Trigonal HfMo4Se10 from first principles

This crystal was derived from HfSn4Se10 (P-3m1; itself made from SnSe2 by substitution) by replacing Sn by Mo.

We optimised the atoms and lattice with plane-wave r2SCAN+rVV10 in our DFT code, keeping the symmetry. We then ran TASK (VASP) on the result. For comparison we relaxed it with rVV10 (our DFT code).

Computing times, on virtual CPUs of a shared Intel Xeon server
Method | k-points | One run
r2SCAN+rVV10 (our DFT code) | 9×9×1 | 75 s on 2 CPUs
rVV10 (our DFT code) | 9×9×1 | 97 s on 1 CPU
r2SCAN (VASP) | 9×9×1 | not given
TASK (VASP) | 9×9×1 | not given
HSE06 (VASP) | 5×5×1 | not given
PBEsol+DMFT (w2dynamics) | 12×12×1 | not given
One run is the wall time to compute the 15-atom cell from scratch, at fixed geometry with those k-points, plus any analysis of its bands, orbitals and charges, which differs between methods. DMFT's k-points and times are for primitive cells, which can have fewer atoms, and one run covers its bands and all the iterations of its loop.

A machine-learned potential finds that this structure, once disturbed, distorts and gains at least 112 meV per atom. TASK is a meta-GGA for band gaps, whose exchange depends strongly on the kinetic energy density, with LDA correlation. The density of states is a broadened average over interpolated bands, and can be 20% or more from the value at the Fermi level itself.

The crystal is trigonal (P-3m1). Its primitive cell in POSCAR format:
HfMo4Se10
1.0
3.4283 0 0
-1.7141 2.969 0
0 0 31.3156
Se Mo Hf
10 4 1
Direct
0.6667 0.3333 0.1501
0.3333 0.6667 0.0542
0.6667 0.3333 0.3489
0.3333 0.6667 0.2536
0.6667 0.3333 0.5476
0.3333 0.6667 0.4524
0.6667 0.3333 0.7464
0.3333 0.6667 0.6511
0.6667 0.3333 0.9458
0.3333 0.6667 0.8499
0 0 0.2018
0 0 0.4007
0 0 0.5993
0 0 0.7982
0 0 0

At 0 K, r2SCAN+rVV10 finds no imaginary vibration at the zone centre.

Property | r2SCAN+rVV10 | rVV10 | TASK
Formation energy (eV/atom) | −0.652 | −0.505 | n/a
Volume per atom (Å³) | 21.25 | 21.92 | n/a
Density of states within 0.4 eV of E_F (states/eV per atom) | 0.54 | 0.62 | 0.49
Highest phonon at Γ (cm⁻¹) | 299 | 276 | n/a

It has no band gap in r2SCAN+rVV10, and the states at the Fermi level are mainly Mo d and Se p. Dynamical mean-field theory (PBEsol+DMFT in w2dynamics; U = 3.2 eV and J = 0.53 eV on Mo d; a static U of 3 eV on Se p) describes the paramagnet at 600 K. Such results depend on U and J, and some true Mott insulators stay metals. The paramagnet is a Fermi liquid. It has a mass enhancement of 1.1 and no large unscreened d moment.